Relaxed structures: V2CrCo

One point defect at a time was put into V2CrCo: Cr vacancy; Co-on-Cr antisite. The perfect cell has 32 atoms. Its lattice was held, and the atoms relaxed.

A neutral Cr vacancy in V2CrCo (P4/mmm), 32-atom cell, spin-polarized, relaxed in r2SCAN (doubtful):
{"group": "I4/mmm", "cell": {"a": 8.225, "c": 11.444}, "sites": [["Co", "4d", 0, 0.5, 0.25], ["Co", "4e", 0, 0, 0.2521], ["Co", "8f", 0.25, 0.25, 0.25], ["Cr", "2b", 0, 0, 0.5], ["Cr", "4c", 0, 0.5, 0], ["Cr", "8h", 0.249, 0.249, 0.5], ["V", "16n", 0, 0.2427, 0.1196], ["V", "16n", 0, 0.2529, 0.3754]]}

A neutral Cr vacancy in V2CrCo (P4/mmm), 32-atom cell, spin-polarized, relaxed in PBEsol:
{"group": "I4/mmm", "cell": {"a": 8.128, "c": 11.329}, "sites": [["Co", "4d", 0, 0.5, 0.25], ["Co", "4e", 0, 0, 0.2518], ["Co", "8f", 0.25, 0.25, 0.25], ["Cr", "2b", 0, 0, 0.5], ["Cr", "4c", 0, 0.5, 0], ["Cr", "8h", 0.2497, 0.2497, 0], ["V", "16n", 0, 0.244, 0.119], ["V", "16n", 0, 0.2518, 0.3769]]}

A neutral Cr vacancy in V2CrCo (P4/mmm), 32-atom cell, spin-polarized, relaxed in r2SCAN+rVV10 (doubtful):
{"group": "I4/mmm", "cell": {"a": 8.2, "c": 11.404}, "sites": [["Co", "4d", 0, 0.5, 0.25], ["Co", "4e", 0, 0, 0.252], ["Co", "8f", 0.25, 0.25, 0.25], ["Cr", "2b", 0, 0, 0.5], ["Cr", "4c", 0, 0.5, 0], ["Cr", "8h", 0.2493, 0.2493, 0.5], ["V", "16n", 0, 0.243, 0.1195], ["V", "16n", 0, 0.2527, 0.3757]]}

A neutral Co-on-Cr antisite in V2CrCo (P4/mmm), 32-atom cell, spin-polarized, relaxed in r2SCAN (doubtful):
{"group": "I4/mmm", "cell": {"a": 8.225, "c": 11.444}, "sites": [["Co", "2a", 0, 0, 0], ["Co", "4d", 0, 0.5, 0.25], ["Co", "4e", 0, 0, 0.2483], ["Co", "8f", 0.25, 0.25, 0.25], ["Cr", "2b", 0, 0, 0.5], ["Cr", "4c", 0, 0.5, 0], ["Cr", "8h", 0.2484, 0.2484, 0], ["V", "16n", 0, 0.2497, 0.3769], ["V", "16n", 0, 0.2516, 0.1236]]}

A neutral Co-on-Cr antisite in V2CrCo (P4/mmm), 32-atom cell, spin-polarized, relaxed in PBEsol:
{"group": "I4/mmm", "cell": {"a": 8.128, "c": 11.329}, "sites": [["Co", "2a", 0, 0, 0], ["Co", "4d", 0, 0.5, 0.25], ["Co", "4e", 0, 0, 0.2474], ["Co", "8f", 0.25, 0.25, 0.25], ["Cr", "2b", 0, 0, 0.5], ["Cr", "4c", 0, 0.5, 0], ["Cr", "8h", 0.2479, 0.2479, 0], ["V", "16n", 0, 0.2492, 0.378], ["V", "16n", 0, 0.2525, 0.1231]]}

A neutral Co-on-Cr antisite in V2CrCo (P4/mmm), 32-atom cell, spin-polarized, relaxed in r2SCAN+rVV10 (doubtful):
{"group": "I4/mmm", "cell": {"a": 8.2, "c": 11.404}, "sites": [["Co", "2a", 0, 0, 0], ["Co", "4d", 0, 0.5, 0.25], ["Co", "4e", 0, 0, 0.2484], ["Co", "8f", 0.25, 0.25, 0.25], ["Cr", "2b", 0, 0, 0.5], ["Cr", "4c", 0, 0.5, 0], ["Cr", "8h", 0.2483, 0.2483, 0], ["V", "16n", 0, 0.2496, 0.377], ["V", "16n", 0, 0.2517, 0.1235]]}
